Relaxed structures: TiSi

The amount of Sc in TiSi was varied, by putting it in place of one Ti atom in cells of 32, 16 and 8 atoms. In each cell the atoms and the lattice relaxed.

Sc substituting for Ti in TiSi (Pnma), 6.25% Sc, relaxed in PBE (Quantum ESPRESSO):
32
Lattice="-6.587 0 -5.0386 6.5706 0 -5.017 -0.0082 -7.3005 -5.0278" pbc="T T T"
Si 0.263 -6.388 -11.827
Si -3.03 -6.388 -10.817
Si 3.542 -6.388 -10.729
Ti -1.181 -4.554 -10.706
Ti -5.436 -6.388 -9.417
Ti 1.155 -6.388 -9.402
Ti 1.141 -2.734 -9.419
Si 2.983 -4.552 -9.307
Si -3.618 -4.541 -9.348
Si 6.273 -4.566 -8.264
Si -0.268 -4.543 -8.274
Si -0.305 -0.909 -8.274
Sc -2.149 -6.388 -8.181
Ti 4.429 -6.388 -8.181
Ti -2.137 -2.745 -8.201
Ti 4.442 -2.731 -8.19
Ti -4.476 -4.564 -6.896
Ti 2.122 -4.545 -6.896
Ti -4.457 -0.93 -6.906
Ti 2.103 -0.912 -6.885
Si 0.306 -6.388 -6.799
Si -6.3 -2.745 -6.82
Si 0.279 -2.73 -6.809
Si -3.006 -2.749 -5.779
Si 3.573 -2.726 -5.768
Ti -1.159 -4.564 -5.668
Ti -1.173 -0.922 -5.678
Ti 5.419 -0.912 -5.657
Ti 1.149 -2.741 -4.391
Si -3.61 -0.935 -4.32
Si 2.991 -0.924 -4.279
Si -0.26 -0.933 -3.246

Sc substituting for Ti in TiSi (Pnma), 12.5% Sc, relaxed in PBE (Quantum ESPRESSO):
16
Lattice="0.0183 3.6482 5.0536 0.0183 -3.6482 5.0536 6.6288 0 0.024" pbc="T T T"
Si 6.378 -0.937 1.819
Sc 4.488 0.912 1.899
Ti 2.146 -0.922 3.185
Si 0.322 0.912 3.265
Si 3.619 -2.736 4.302
Ti 5.485 -0.905 4.433
Si 3.6 0.912 4.369
Ti 5.485 2.729 4.433
Ti 1.185 -2.736 5.694
Ti 1.192 0.912 5.693
Si 3.015 -0.902 5.791
Si 3.015 2.726 5.791
Si 6.396 -0.887 6.872
Ti 4.508 0.912 6.937
Ti 2.164 -0.902 8.239
Si 0.326 0.912 8.329

Sc substituting for Ti in TiSi (Pnma), 25% Sc, relaxed in PBE (Quantum ESPRESSO):
8
Lattice="0 3.6427 0 0.0382 0 5.0952 6.7509 0 0.0499" pbc="T T T"
Ti 1.205 0.911 0.632
Si 3.031 2.732 0.744
Sc 4.587 0.911 1.923
Si 6.546 2.732 1.863
Ti 2.177 2.732 3.222
Si 0.337 0.911 3.306
Si 3.669 0.911 4.389
Ti 5.603 2.732 4.502
